Relaxed structures: BeS

The crystal structure of BeS was changed from zinc blende to NiAs type, rocksalt or wurtzite. The composition was held, and the atoms and the lattice relaxed within each structure's symmetry.

BeS (P63/mmc), unstable to distortion according to a learned potential, relaxed in PBEsol (Quantum ESPRESSO):
{"group": "P6_3/mmc", "cell": {"a": 3.269, "c": 5.206}, "sites": [["Be", "2a", 0, 0, 0], ["S", "2c", "1/3", "2/3", 0.25]]}

BeS (P63/mmc), unstable to distortion according to a learned potential, relaxed in PBE (VASP):
{"group": "P6_3/mmc", "cell": {"a": 3.3, "c": 5.246}, "sites": [["Be", "2a", 0, 0, 0], ["S", "2c", "1/3", "2/3", 0.25]]}

BeS (P63/mmc), unstable to distortion according to a learned potential, relaxed in r2SCAN (VASP):
{"group": "P6_3/mmc", "cell": {"a": 3.299, "c": 5.254}, "sites": [["Be", "2a", 0, 0, 0], ["S", "2c", "1/3", "2/3", 0.25]]}

BeS (Fm-3m), unstable to distortion according to a learned potential, relaxed in PBEsol (Quantum ESPRESSO):
{"group": "Fm-3m", "cell": {"a": 4.588}, "sites": [["Be", "4a", 0, 0, 0], ["S", "4b", 0, 0, 0.5]]}

BeS (Fm-3m), unstable to distortion according to a learned potential, relaxed in PBE (VASP):
{"group": "Fm-3m", "cell": {"a": 4.629}, "sites": [["Be", "4a", 0, 0, 0], ["S", "4b", 0, 0, 0.5]]}
